Relaxed structures: ZrGe2SiO8

In ZrGe2SiO8 at 4 GPa, every O atom was replaced by S or Se. Each began in the structure of ZrGe2SiO8, and the atoms and the lattice relaxed at 4 GPa within its symmetry.

ZrGe2SiS8 (Imm2), at 4 GPa, relaxed in r2SCAN (VASP):
{"group": "Imm2", "cell": {"a": 8.016, "b": 8.047, "c": 7.105}, "sites": [["Ge", "2a", 0, 0, 0.4999], ["Ge", "2b", 0, 0.5, 0.2453], ["S", "4c", 0.2007, 0, 0.7397], ["S", "4c", 0.206, 0, 0.259], ["S", "4d", 0, 0.3126, 0.5079], ["S", "4d", 0, 0.3135, 0.9914], ["Si", "2b", 0, 0.5, 0.7563], ["Zr", "2a", 0, 0, 0.0025]]}

ZrGe2SiS8 (Imm2), at 4 GPa, relaxed in LDA (VASP):
{"group": "Imm2", "cell": {"a": 7.88, "b": 7.924, "c": 7.099}, "sites": [["Ge", "2a", 0, 0, 0.4991], ["Ge", "2b", 0, 0.5, 0.2453], ["S", "4c", 0.2012, 0, 0.7416], ["S", "4c", 0.2077, 0, 0.2568], ["S", "4d", 0, 0.311, 0.5088], ["S", "4d", 0, 0.3124, 0.9909], ["Si", "2b", 0, 0.5, 0.7566], ["Zr", "2a", 0, 0, 0.0027]]}

ZrGe2SiSe8 (Imm2), at 4 GPa, relaxed in r2SCAN (VASP):
{"group": "Imm2", "cell": {"a": 8.461, "b": 8.469, "c": 7.549}, "sites": [["Ge", "2a", 0, 0, 0.4991], ["Ge", "2b", 0, 0.5, 0.2459], ["Se", "4c", 0.2008, 0, 0.7438], ["Se", "4c", 0.206, 0, 0.2544], ["Se", "4d", 0, 0.3095, 0.5082], ["Se", "4d", 0, 0.3112, 0.9923], ["Si", "2b", 0, 0.5, 0.7565], ["Zr", "2a", 0, 0, 0.0011]]}

ZrGe2SiSe8 (Imm2), at 4 GPa, relaxed in LDA (VASP):
{"group": "Imm2", "cell": {"a": 8.31, "b": 8.325, "c": 7.544}, "sites": [["Ge", "2a", 0, 0, 0.4973], ["Ge", "2b", 0, 0.5, 0.2469], ["Se", "4c", 0.2006, 0, 0.7446], ["Se", "4c", 0.2067, 0, 0.2525], ["Se", "4d", 0, 0.3088, 0.5099], ["Se", "4d", 0, 0.3103, 0.992], ["Si", "2b", 0, 0.5, 0.7572], ["Zr", "2a", 0, 0, 0.0007]]}
